Magnetic moments of MnSe2O5 (C2/c)

The starting structure is Materials Project mp-19175.

VASP relaxed the atoms and the lattice in PBE+U, with PBE PAW potentials (O, Mn_pv, Se), a 520 eV cutoff, Gaussian smearing of 0.05 eV, U = 3.9 eV on Mn d and 4×4×4 k-points along the computed cell's own vectors. r2SCAN was run once at that geometry, with no U, from the same starting spins. The spins are collinear and spin–orbit coupling is left out, so no moment has an orbital part. An atom's moment is the part within a sphere round it, so the atoms' moments needn't add up to the cell's. In a test, such moments on V to Ni lay typically 0.2 to 0.4 μB from measured ordered moments. In a test, a search of spin orders like the one below ended with antiparallel spins for three in four known antiferromagnets, and with parallel ones for seven in eight ferromagnets.

Computing times, on virtual CPUs of a shared Intel Xeon server
Method | k-points | Work | Runs | Total CPU time
PBE+U (VASP) | 4×4×4 | 1 cell of 16 atoms, relaxed | 5 | 51 min
r2SCAN (VASP) | 4×4×4 | 1 cell of 16 atoms, fixed geometry | 1 | 26 min
A total includes any relaxation, mostly from another method's geometry, and further runs for band edges, spin states, other properties or references, whose cells and meshes can differ.

The PBE+U formation energy is against the pure elements, each relaxed by the same method but with no U on Mn. It includes the fitted corrections of Wang et al. (2021) that the Materials Project uses: −0.687 eV for each O and −1.668 eV for each Mn. In a test on known compounds, such values lay typically 0.05 eV per atom from measured enthalpies, and over 0.18 in one case of ten. It doesn't show whether the crystal is stable against other compounds.

The crystal is monoclinic (C2/c). Its 16-atom cell in JSON:
{"lattice_angstrom": [[4.0874, -5.5325, 0.0327], [4.0874, 5.5325, 0.0327], [-2.6986, 0.0, 5.3633]], "species": ["O", "O", "O", "O", "O", "O", "O", "O", "O", "O", "Mn", "Mn", "Se", "Se", "Se", "Se"], "fractional": [[0.5752, 0.4248, 0.25], [0.4248, 0.5752, 0.75], [0.5954, 0.0268, 0.2725], [0.9732, 0.4046, 0.2275], [0.4046, 0.9732, 0.7275], [0.0268, 0.5954, 0.7725], [0.0851, 0.2156, 0.6597], [0.7844, 0.9149, 0.8403], [0.9149, 0.7844, 0.3403], [0.2156, 0.0851, 0.1597], [0.9171, 0.0829, 0.25], [0.0829, 0.9171, 0.75], [0.4814, 0.2033, 0.3674], [0.7967, 0.5186, 0.1326], [0.5186, 0.7967, 0.6325], [0.2033, 0.4814, 0.8674]]}

Spin moments in μB, in the same order of atoms:
PBE+U: 0.00 0.00 0.01 0.01 −0.01 −0.01 −0.01 −0.01 0.01 0.01 4.64 −4.64 0.01 0.01 −0.01 −0.01
r2SCAN: 0.00 0.00 0.02 0.02 −0.02 −0.02 −0.01 −0.01 0.01 0.01 4.56 −4.56 0.01 0.01 −0.01 −0.01

Property | Method and value
Net spin moment of the 16-atom cell | PBE+U gives 0.00 μB, r2SCAN gives 0.00 μB
Formation energy | PBE+U gives −1.492 eV/atom
Volume | PBE+U gives 15.22 Å³ per atom

In PBE+U the state given has antiparallel spins that cancel, and a gap at the computed k-points. Its spins started with sizes of 5 μB on Mn. The crystal was first relaxed from a start with parallel spins, and one other pattern of signs was then tried at that geometry. That lay 1 meV per atom of Mn below the first state, so it was relaxed in its turn and is the one given. The first had parallel spins, with a net moment of 10.00 μB for this cell. So small a difference leaves the true order open. The relaxation kept the symmetry of the atoms and their starting spins. Any distortions of under 0.02 Å were then averaged out.